Relaxed structures: CaMo2O4

One point defect at a time was put into CaMo2O4: Ca vacancy; Mo vacancy; O interstitial. The perfect cell has 42 atoms. Its lattice was held, and the atoms relaxed.

CaMo2O4 (Cmcm), relaxed in r2SCAN:
{"group": "Cmcm", "cell": {"a": 3.303, "b": 9.439, "c": 10.141}, "sites": [["Ca", "4c", 0, 0.1243, 0.25], ["Mo", "8f", 0, 0.3873, 0.0585], ["O", "4a", 0, 0, 0], ["O", "4c", 0, 0.4504, 0.25], ["O", "8f", 0, 0.2547, 0.6085]]}

CaMo2O4 (Cmcm), relaxed in PBEsol:
{"group": "Cmcm", "cell": {"a": 3.282, "b": 9.352, "c": 10.093}, "sites": [["Ca", "4c", 0, 0.1216, 0.25], ["Mo", "8f", 0, 0.3855, 0.0586], ["O", "4a", 0, 0, 0], ["O", "4c", 0, 0.4481, 0.25], ["O", "8f", 0, 0.2545, 0.6097]]}

CaMo2O4 (Cmcm), relaxed in r2SCAN+D3(BJ):
{"group": "Cmcm", "cell": {"a": 3.294, "b": 9.399, "c": 10.105}, "sites": [["Ca", "4c", 0, 0.1242, 0.25], ["Mo", "8f", 0, 0.3869, 0.0585], ["O", "4a", 0, 0, 0], ["O", "4c", 0, 0.4503, 0.25], ["O", "8f", 0, 0.2548, 0.6092]]}

A neutral Ca vacancy in CaMo2O4 (Cmcm), 42-atom cell, relaxed in r2SCAN:
{"group": "Amm2", "cell": {"a": 10.141, "b": 9.908, "c": 9.439}, "sites": [["Ca", "2b", 0.5, 0, 0.2164], ["Ca", "4d", 0, 0.17, 0.95], ["Ca", "4e", 0.5, 0.1707, 0.7091], ["Mo", "4c", 0.1846, 0, 0.6741], ["Mo", "4c", 0.3099, 0, 0.9405], ["Mo", "8f", 0.1866, 0.162, 0.2291], ["Mo", "8f", 0.3014, 0.1604, 0.4598], ["O", "2a", 0, 0, 0.7751], ["O", "2b", 0.5, 0, 0.8893], ["O", "4c", 0.1475, 0, 0.0767], ["O", "4c", 0.2801, 0, 0.3179], ["O", "4c", 0.3757, 0, 0.5857], ["O", "4d", 0, 0.1579, 0.2808], ["O", "4e", 0.5, 0.1746, 0.3857], ["O", "8f", 0.136, 0.1834, 0.5848], ["O", "8f", 0.2422, 0.1687, 0.8391], ["O", "8f", 0.3518, 0.1671, 0.093]]}

A neutral Ca vacancy in CaMo2O4 (Cmcm), 42-atom cell, relaxed in PBEsol:
{"group": "Amm2", "cell": {"a": 10.093, "b": 9.845, "c": 9.352}, "sites": [["Ca", "2b", 0.5, 0, 0.2185], ["Ca", "4d", 0, 0.1712, 0.9484], ["Ca", "4e", 0.5, 0.1701, 0.7102], ["Mo", "4c", 0.1859, 0, 0.6767], ["Mo", "4c", 0.3101, 0, 0.9409], ["Mo", "8f", 0.1862, 0.162, 0.2278], ["Mo", "8f", 0.3023, 0.1606, 0.4609], ["O", "2a", 0, 0, 0.7746], ["O", "2b", 0.5, 0, 0.8899], ["O", "4c", 0.1473, 0, 0.0767], ["O", "4c", 0.2794, 0, 0.3187], ["O", "4c", 0.3767, 0, 0.5854], ["O", "4d", 0, 0.157, 0.2794], ["O", "4e", 0.5, 0.1748, 0.3871], ["O", "8f", 0.1352, 0.1825, 0.5843], ["O", "8f", 0.2427, 0.1686, 0.8384], ["O", "8f", 0.3522, 0.1662, 0.0923]]}

A neutral Ca vacancy in CaMo2O4 (Cmcm), 42-atom cell, relaxed in r2SCAN+D3(BJ):
{"group": "Amm2", "cell": {"a": 10.105, "b": 9.881, "c": 9.399}, "sites": [["Ca", "2b", 0.5, 0, 0.2162], ["Ca", "4d", 0, 0.1697, 0.9498], ["Ca", "4e", 0.5, 0.1709, 0.7091], ["Mo", "4c", 0.1844, 0, 0.6737], ["Mo", "4c", 0.3099, 0, 0.9403], ["Mo", "8f", 0.1865, 0.1618, 0.2291], ["Mo", "8f", 0.3015, 0.1605, 0.4601], ["O", "2a", 0, 0, 0.7751], ["O", "2b", 0.5, 0, 0.8888], ["O", "4c", 0.147, 0, 0.0764], ["O", "4c", 0.2808, 0, 0.3177], ["O", "4c", 0.3761, 0, 0.586], ["O", "4d", 0, 0.1569, 0.2817], ["O", "4e", 0.5, 0.1748, 0.386], ["O", "8f", 0.1351, 0.1836, 0.5846], ["O", "8f", 0.242, 0.1687, 0.839], ["O", "8f", 0.3523, 0.1669, 0.0931]]}

A neutral Mo vacancy in CaMo2O4 (Cmcm), 42-atom cell, relaxed in r2SCAN:
41
Lattice="4.954 4.7195 0 -4.954 4.7195 0 0 0 10.1405" pbc="T T T"
O 1.651 4.759 0.113
Mo -0.055 3.671 0.599
Mo 3.358 3.671 0.599
O 1.651 2.299 0.979
O -1.368 2.185 1.068
O -0.284 6.904 1.068
Ca 1.651 6.504 2.193
Ca 0.048 1.057 2.483
O 0.024 4.242 2.516
O 3.279 4.242 2.516
Ca -1.7 5.777 2.483
O -3.303 4.174 2.736
O 1.651 2.304 3.942
O -1.66 2.324 4.004
O 0.009 7.043 4.004
Mo 0.017 3.659 4.436
Mo 3.286 3.659 4.436
Mo -3.303 3.66 4.58
O -1.654 4.668 5.096
O 1.651 4.696 5.132
O 0.003 9.388 5.096
Mo -3.303 5.821 5.681
Mo -0.01 5.772 5.665
Mo 3.312 5.772 5.665
O -0.007 2.412 6.144
O -1.644 7.131 6.144
O 1.651 7.079 6.206
Ca 1.651 3.533 7.634
O -0.018 5.176 7.623
O 3.321 5.176 7.623
O -3.303 5.261 7.643
Ca -1.684 3.513 7.731
Ca 0.033 8.233 7.731
O -0.028 2.442 9.04
O 1.651 7.01 9.043
O -1.624 7.162 9.04
Mo -3.303 5.816 9.475
Mo 0.004 5.8 9.543
Mo 3.298 5.8 9.543
O -4.918 4.751 10.087
O -1.687 4.751 10.087

A neutral Mo vacancy in CaMo2O4 (Cmcm), 42-atom cell, relaxed in PBEsol:
41
Lattice="4.9226 4.6758 0 -4.9226 4.6758 0 0 0 10.0933" pbc="T T T"
O 1.641 4.746 0.122
Mo -0.045 3.626 0.602
Mo 3.327 3.626 0.602
O 1.641 2.293 0.993
O -1.345 2.161 1.071
O -0.296 6.836 1.071
Ca 1.641 6.442 2.155
Ca 0.048 1.022 2.473
O 0.032 4.189 2.509
O 3.249 4.189 2.509
Ca -1.689 5.698 2.473
O -3.282 4.117 2.703
O 1.641 2.276 3.923
O -1.653 2.3 3.974
O 0.012 6.976 3.974
Mo 0.016 3.612 4.413
Mo 3.265 3.612 4.413
Mo -3.282 3.605 4.553
O -1.642 4.635 5.05
O 0.001 9.311 5.05
O 1.641 4.643 5.109
Mo -0.01 5.733 5.643
Mo 3.292 5.733 5.643
Mo -3.282 5.774 5.659
O -0.012 2.39 6.124
O -1.629 7.066 6.124
O 1.641 7.003 6.193
Ca 1.641 3.537 7.57
O -3.282 5.215 7.587
O -0.023 5.155 7.578
O 3.305 5.155 7.578
Ca -1.676 3.498 7.718
Ca 0.035 8.174 7.718
O 0.019 2.412 8.998
O 1.641 6.967 9.008
O -1.659 7.088 8.998
Mo -3.282 5.746 9.439
Mo -0.004 5.759 9.491
Mo 3.285 5.759 9.491
O -4.877 4.687 10.057
O -1.686 4.687 10.057

A neutral Mo vacancy in CaMo2O4 (Cmcm), 42-atom cell, relaxed in r2SCAN+D3(BJ):
41
Lattice="4.9403 4.6995 0 -4.9403 4.6995 0 0 0 10.1048" pbc="T T T"
O 1.647 4.738 0.111
Mo -0.055 3.654 0.599
Mo 3.348 3.654 0.599
O 1.647 2.289 0.985
O -1.366 2.177 1.071
O -0.28 6.877 1.071
Ca 1.647 6.454 2.19
Ca 0.051 1.049 2.473
O 0.03 4.23 2.508
O 3.264 4.23 2.508
Ca -1.698 5.749 2.473
O -3.294 4.148 2.713
O 1.647 2.293 3.919
O -1.653 2.311 3.98
O 0.006 7.01 3.98
Mo 0.018 3.641 4.42
Mo 3.276 3.641 4.42
Mo -3.294 3.638 4.557
O -1.649 4.649 5.075
O 1.647 4.678 5.114
O 0.002 9.349 5.075
Mo -0.01 5.751 5.645
Mo 3.303 5.751 5.645
Mo -3.294 5.797 5.658
O -0.008 2.403 6.131
O -1.639 7.103 6.131
O 1.647 7.05 6.192
Ca 1.647 3.519 7.609
O -3.294 5.238 7.613
O -0.018 5.157 7.596
O 3.311 5.157 7.596
Ca -1.681 3.502 7.701
Ca 0.034 8.201 7.701
O -0.028 2.432 9.005
O 1.647 6.99 9.015
O -1.619 7.131 9.005
Mo -3.294 5.792 9.443
Mo 0.004 5.781 9.51
Mo 3.289 5.781 9.51
O -4.903 4.729 10.056
O -1.684 4.729 10.056

A neutral O interstitial in CaMo2O4 (Cmcm), 42-atom cell, relaxed in r2SCAN:
43
Lattice="4.954 4.7195 0 -4.954 4.7195 0 0 0 10.1405" pbc="T T T"
O -0.027 0.109 0.203
O -1.624 4.829 0.203
Mo -3.303 3.434 0.524
Mo 0.069 3.738 0.625
Mo 3.233 3.738 0.625
O 1.651 2.302 1.082
O -1.549 2.394 1.174
O -0.103 7.113 1.174
Ca 0.013 1.154 2.505
O -3.303 4.192 2.534
O 0.02 4.253 2.547
O 3.282 4.253 2.547
Ca -1.664 5.873 2.505
Ca 1.651 5.978 2.466
O 1.651 2.322 3.969
O -1.602 2.297 4.08
O -0.049 7.016 4.08
Mo -3.303 3.661 4.474
Mo 0.041 3.672 4.458
Mo 3.262 3.672 4.458
O 1.651 5.023 4.472
O -1.633 4.66 5.139
O -0.018 9.379 5.139
Mo -3.303 5.771 5.669
Mo 0.121 5.721 5.776
Mo 3.181 5.721 5.776
O 0.036 2.387 6.105
O -1.687 7.106 6.105
O 1.651 7.211 6.088
O 1.651 4.996 6.736
Ca -1.647 3.51 7.564
O -3.303 5.222 7.628
Ca -0.004 8.229 7.564
Ca 1.651 3.164 7.734
O -0.432 5.342 7.682
O 3.734 5.342 7.682
O 1.651 7.097 8.79
O -0.057 2.46 9.16
O -1.594 7.18 9.16
O 1.651 4.489 9.643
Mo -3.303 5.712 9.603
Mo 0.082 5.899 9.62
Mo 3.221 5.899 9.62

A neutral O interstitial in CaMo2O4 (Cmcm), 42-atom cell, relaxed in PBEsol:
43
Lattice="4.9226 4.6758 0 -4.9226 4.6758 0 0 0 10.0933" pbc="T T T"
O -0.026 0.09 0.191
O -1.615 4.766 0.191
Mo -3.282 3.374 0.521
Mo 0.081 3.698 0.633
Mo 3.201 3.698 0.633
O 1.641 2.276 1.077
O -1.529 2.37 1.179
O -0.112 7.046 1.179
Ca 1.641 5.895 2.435
Ca 0.013 1.12 2.497
O -3.282 4.129 2.494
O 0.025 4.203 2.544
O 3.256 4.203 2.544
Ca -1.653 5.795 2.497
O 1.641 2.301 3.938
O -1.588 2.279 4.062
O -0.053 6.955 4.062
Mo -3.282 3.616 4.441
Mo 0.047 3.631 4.44
Mo 3.234 3.631 4.44
O 1.641 4.992 4.457
O -1.622 4.624 5.103
O -0.019 9.3 5.103
Mo -3.282 5.729 5.64
Mo 0.114 5.686 5.76
Mo 3.167 5.686 5.76
O 0.024 2.362 6.086
O -1.665 7.038 6.086
O 1.641 7.147 6.062
O 1.641 4.964 6.717
Ca -1.641 3.495 7.53
Ca 0 8.171 7.53
O -3.282 5.191 7.585
Ca 1.641 3.139 7.69
O -0.43 5.309 7.665
O 3.712 5.309 7.665
O 1.641 7.024 8.733
O -0.038 2.43 9.122
O -1.603 7.106 9.122
Mo -3.282 5.671 9.549
O 1.641 4.46 9.583
Mo 0.08 5.863 9.571
Mo 3.202 5.863 9.571

A neutral O interstitial in CaMo2O4 (Cmcm), 42-atom cell, relaxed in r2SCAN+D3(BJ):
43
Lattice="4.9403 4.6995 0 -4.9403 4.6995 0 0 0 10.1048" pbc="T T T"
O -0.026 0.103 0.201
O -1.621 4.803 0.201
Mo -3.294 3.413 0.52
Mo 0.071 3.721 0.625
Mo 3.222 3.721 0.625
O 1.647 2.29 1.084
O -1.541 2.382 1.178
O -0.106 7.082 1.178
Ca 0.014 1.146 2.5
O -3.294 4.171 2.517
O 0.023 4.236 2.54
O 3.271 4.236 2.54
Ca -1.661 5.846 2.5
Ca 1.647 5.953 2.451
O 1.647 2.312 3.947
O -1.597 2.288 4.061
O -0.05 6.987 4.061
Mo 0.042 3.656 4.443
Mo 3.251 3.656 4.443
Mo -3.294 3.644 4.454
O 1.647 5.009 4.458
O -1.628 4.643 5.118
O -0.019 9.342 5.118
Mo -3.294 5.748 5.648
Mo 0.119 5.701 5.757
Mo 3.174 5.701 5.757
O 0.031 2.376 6.089
O -1.678 7.076 6.089
O 1.647 7.185 6.071
O 1.647 4.977 6.718
Ca -1.642 3.495 7.539
Ca -0.004 8.194 7.539
O -3.294 5.2 7.598
Ca 1.647 3.149 7.704
O -0.431 5.32 7.659
O 3.725 5.32 7.659
O 1.647 7.066 8.751
O -0.056 2.449 9.125
O -1.591 7.148 9.125
O 1.647 4.468 9.605
Mo -3.294 5.69 9.566
Mo 0.082 5.877 9.586
Mo 3.212 5.877 9.586
